Relaxed structures: SnPtSSe3

One point defect at a time was put into SnPtSSe3: S vacancy; Pt-on-Se antisite (site 3 of 3). The perfect cell has 24 atoms. Its lattice was held, and the atoms relaxed.

A neutral Pt-on-Se antisite (site 3 of 3) in SnPtSSe3 (P3m1), 24-atom cell, relaxed in PBE+D3(BJ):
{"group": "P3m1", "cell": {"a": 7.542, "c": 10.669}, "sites": [["Pt", "1b", "1/3", "2/3", 0.659], ["Pt", "1c", "2/3", "1/3", 0.9855], ["Pt", "3d", 0.1669, 0.3337, 0.9977], ["S", "1a", 0, 0, 0.3736], ["S", "3d", 0.0011, 0.5006, 0.3597], ["Se", "1a", 0, 0, 0.8772], ["Se", "1b", "1/3", "2/3", 0.1191], ["Se", "3d", 0.0156, 0.5078, 0.8711], ["Se", "3d", 0.3391, 0.1696, 0.6507], ["Se", "3d", 0.3393, 0.1697, 0.1134], ["Sn", "1c", "2/3", "1/3", 0.4937], ["Sn", "3d", 0.1729, 0.3458, 0.5047]]}
